Relaxed structures: TlAsSe3

One point defect at a time was put into TlAsSe3: As vacancy; Se-on-As antisite; Se vacancy (site 2 of 3). The perfect cell has 40 atoms. Its lattice was held, and the atoms relaxed.

TlAsSe3 (P21), relaxed in r2SCAN:
{"group": "P2_1", "cell": {"a": 4.909, "b": 8.296, "c": 7.626, "beta": 100.62}, "sites": [["As", "2a", 0.2792, 0.5351, 0.7514], ["Se", "2a", 0.09, 0.1787, 0.4555], ["Se", "2a", 0.4196, 0.974, 0.4681], ["Se", "2a", 0.4982, 0.2338, 0.0662], ["Tl", "2a", 0.0251, 0.5033, 0.1541]]}

A neutral As vacancy in TlAsSe3 (P21), 40-atom cell, relaxed in r2SCAN:
39
Lattice="-1.4797 8.2962 7.4807 -1.4797 -8.2962 7.4807 8.338 0 7.5787" pbc="T T T"
Se -0.368 1.481 3.467
Se 1.298 -0.153 3.588
As 0.188 -3.883 5.682
Tl 3.519 -0.048 6.323
Se 0.968 -2.2 7.046
Se 0.89 1.956 7.827
Se 0.625 -6.295 8.002
Se 5.862 1.821 7.957
Tl 3.331 -4.172 8.428
Tl -1.197 4.236 8.732
Tl 3.775 4.186 8.832
Tl -1.69 -4.11 8.855
As 1.626 0.311 9.241
As 6.58 0.209 9.456
Se -1.896 1.37 10.622
Se -0.254 -0.281 10.753
Se 3.089 -6.63 10.901
Se 3.118 1.452 10.864
Se 4.69 -0.268 10.977
Se 5.778 5.26 11.162
Se 5.494 -4.3 11.315
Se 2.114 -2.747 11.371
Se 2.145 5.549 11.533
Se 7.136 -2.658 11.614
Se 0.634 3.768 11.749
Se 0.32 -4.202 11.861
As 4.164 4.559 12.733
As 3.672 -3.908 12.947
Se -1.242 -2.909 13.106
Tl 1.909 -0.112 13.772
Tl 6.909 -0.025 13.936
Se 4.453 -2.292 14.387
Se 4.481 5.948 14.604
Se -0.243 -2.2 15.079
Se 4.045 1.682 15.4
As 4.826 0.07 16.841
As 0.085 0.434 16.869
Se 3.032 -0.257 18.533
Tl 5.123 -0.004 21.207

A neutral As vacancy in TlAsSe3 (P21), 40-atom cell, relaxed in PBEsol:
39
Lattice="-1.4663 7.8932 7.2 -1.4663 -7.8932 7.2 8.2795 0 7.2976" pbc="T T T"
Se -0.297 1.405 3.354
Se 1.366 -0.254 3.476
As 0.2 -3.75 5.44
Tl 3.54 0.147 6.065
Se 1.043 -2.02 6.739
Se 0.511 -5.997 7.539
Se 0.933 1.921 7.495
Se 0.998 5.771 7.472
Se 5.851 1.844 7.648
Tl 3.241 -3.962 8.069
Tl -1.388 3.909 8.324
Tl 3.687 4.039 8.447
Tl -1.656 -3.831 8.551
As 1.667 0.248 8.92
As 6.533 0.135 9.099
Se 3.08 -6.209 10.439
Se -0.192 -0.38 10.417
Se -1.851 1.3 10.427
Se 3.097 1.439 10.571
Se 4.69 -0.291 10.693
Se 5.44 -4.184 10.784
Se 5.726 5.022 10.803
Se 2.144 -2.582 10.897
Se 2.109 5.358 11.031
Se 7.08 -2.497 11.091
Se 0.607 3.538 11.135
Se 0.353 -4.081 11.451
As 4.023 4.326 12.322
As 3.678 -3.793 12.462
Se -1.293 -2.757 12.547
Tl 1.979 -0.165 13.302
Tl 6.921 0.028 13.442
Se 4.513 -2.146 13.897
Se 4.311 5.725 14.217
Se 4.141 1.722 14.795
As 0.1 0.343 16.112
As 4.872 0.048 16.225
Se 3.011 -0.327 17.841
Tl 5.109 -0.058 20.478

A neutral Se-on-As antisite in TlAsSe3 (P21), 40-atom cell, relaxed in r2SCAN:
40
Lattice="-1.4797 8.2962 7.4807 -1.4797 -8.2962 7.4807 8.338 0 7.5787" pbc="T T T"
Se -0.402 1.495 3.508
Se 1.134 -0.251 3.645
Se 0.518 4.439 5.548
As 0.229 -3.893 5.596
Tl 3.528 0.073 6.319
Se 1.061 -2.313 7.043
Se 0.851 1.955 7.98
Se 0.645 -6.242 8.064
Se 5.736 1.951 8.056
Tl 3.392 -4.391 8.636
Tl -1.458 4.326 8.614
Tl 3.348 4.343 8.723
As 1.727 0.342 9.359
As 6.535 0.295 9.449
Se 3.473 -6.922 10.948
Se -1.683 1.45 10.855
Se 3.204 1.546 10.938
Se -0.064 -0.228 10.989
Se 4.73 -0.217 11.058
Se 0.562 -4.467 11.323
Se 2.216 -2.789 11.408
Se 5.493 -4.548 11.514
Se 0.599 3.926 11.472
Se 7.069 -2.721 11.584
Se 5.503 4.023 11.551
Se 2.169 5.644 11.635
As 3.65 -3.991 13.04
As 3.679 4.484 13.216
Tl 7.031 -0.093 13.911
Tl 2.154 0.036 13.887
Se 4.429 -2.299 14.414
Se 4.48 6.159 14.56
Se -0.323 -1.611 15.362
Se 4.485 1.947 15.398
Tl 6.585 -4.06 16.229
As -0.162 0.238 16.815
As 5.293 0.266 16.75
Se 3.408 -0.439 18.147
Se 5.689 -2.684 19.449
Tl 5.397 0.229 21.386

A neutral Se-on-As antisite in TlAsSe3 (P21), 40-atom cell, relaxed in PBEsol:
40
Lattice="-1.4663 7.8932 7.2 -1.4663 -7.8932 7.2 8.2795 0 7.2976" pbc="T T T"
Se -0.397 1.464 3.447
Se 1.093 -0.36 3.592
As 0.197 -3.778 5.419
Se 0.52 4.176 5.414
Tl 3.505 0.115 6.056
Tl -1.242 -0.074 6.15
Se 1.108 -2.182 6.845
Se 0.86 1.902 7.667
Se 5.65 1.923 7.72
Se 0.641 -5.801 7.914
Tl 3.365 -4.066 8.237
Tl -1.455 4.167 8.256
Tl 3.296 4.181 8.342
As 1.814 0.254 8.988
As 6.53 0.234 9.067
Se 3.49 -6.529 10.472
Se -1.588 1.336 10.466
Se 0.045 -0.357 10.63
Se 3.268 1.501 10.566
Se 0.468 -4.341 10.739
Se 4.781 -0.298 10.731
Se 2.171 -2.67 10.871
Se 5.398 -4.453 11.033
Se 0.556 3.62 10.984
Se 5.479 3.8 11.029
Se 7.018 -2.55 11.134
Se 2.119 5.37 11.163
As 3.568 -3.862 12.552
As 3.662 4.198 12.718
Tl 2.087 0.218 13.393
Se 4.332 -2.056 13.832
Se 4.479 5.929 14.023
Se -0.337 -1.558 14.642
Se 4.479 1.889 14.857
Tl 6.397 -3.72 15.617
As 5.291 0.129 16.124
As -0.132 0.178 16.273
Se 3.402 -0.519 17.586
Se 5.649 -2.482 18.787
Tl 5.37 0.323 20.612

A neutral Se vacancy (site 2 of 3) in TlAsSe3 (P21), 40-atom cell, relaxed in r2SCAN:
39
Lattice="-1.4797 8.2962 7.4807 -1.4797 -8.2962 7.4807 8.338 0 7.5787" pbc="T T T"
Se -0.351 1.45 3.358
Se 1.316 -0.198 3.504
As 0.262 -3.86 5.603
As 0.244 4.473 5.632
Tl 3.433 0.086 6.418
Se 1.03 -2.232 7.035
Se 0.912 1.886 7.754
Se 0.966 -6.345 8.041
Se 5.689 2.005 8.032
Tl -1.566 -4.189 8.618
Tl -1.467 4.121 8.626
Tl 3.389 -4.128 8.694
Tl 3.293 4.226 8.723
As 6.336 0.298 9.417
As 0.876 0.502 9.612
Se -1.16 1.313 10.842
Se 3.324 -6.868 10.916
Se 4.39 -0.194 10.904
Se 2.733 1.504 11.046
Se 0.57 -4.413 11.523
Se 0.628 4.029 11.46
Se 5.493 3.952 11.5
Se 5.499 -4.405 11.555
Se 2.147 -2.687 11.553
Se 7.08 -2.686 11.615
Se 2.223 5.722 11.698
As 3.658 -3.878 13.118
As 3.745 4.469 13.193
Tl 6.905 -0.013 13.781
Tl -2.689 0.066 13.796
Tl 2.278 -0.017 14.027
Se -0.368 -2.118 14.394
Se 4.506 -2.273 14.549
Se 4.622 6.091 14.557
Se 4.551 1.926 15.581
As 0.231 0.252 16.878
As 5.407 0.263 16.927
Se 3.561 -0.164 18.561
Se 5.617 -2.656 19.083

A neutral Se vacancy (site 2 of 3) in TlAsSe3 (P21), 40-atom cell, relaxed in PBEsol:
39
Lattice="-1.4663 7.8932 7.2 -1.4663 -7.8932 7.2 8.2795 0 7.2976" pbc="T T T"
Se -0.308 1.388 3.261
Se 1.352 -0.284 3.462
As 0.228 -3.747 5.409
As 0.209 4.215 5.458
Tl 3.477 0.121 6.175
Se 1.024 -2.055 6.776
Se 0.972 1.852 7.381
Se 0.916 -5.963 7.737
Se 5.639 1.955 7.715
Tl -1.591 -3.951 8.275
Tl 3.306 -3.861 8.337
Tl -1.456 3.922 8.285
Tl 3.269 4.089 8.395
As 6.319 0.198 9.06
As 0.941 0.444 9.242
Se -1.122 1.208 10.447
Se 3.307 -6.509 10.522
Se 4.415 -0.236 10.619
Se 2.747 1.492 10.7
Se 0.524 -4.253 11.042
Se 5.422 -4.255 11.028
Se 0.609 3.715 10.974
Se 5.434 3.665 11.002
Se 2.107 -2.502 11.081
Se 7.032 -2.536 11.121
Se 2.188 5.448 11.272
As 3.608 -3.737 12.623
As 3.73 4.175 12.748
Tl 6.857 0.037 13.279
Tl -2.637 0.148 13.285
Tl 2.272 0.026 13.565
Se -0.344 -1.943 13.9
Se 4.513 -2.111 14.037
Se 4.66 5.855 14.046
Se 4.44 1.916 14.992
As 0.244 0.167 16.221
As 5.342 0.178 16.247
Se 3.553 -0.245 17.932
Se 5.534 -2.49 18.321
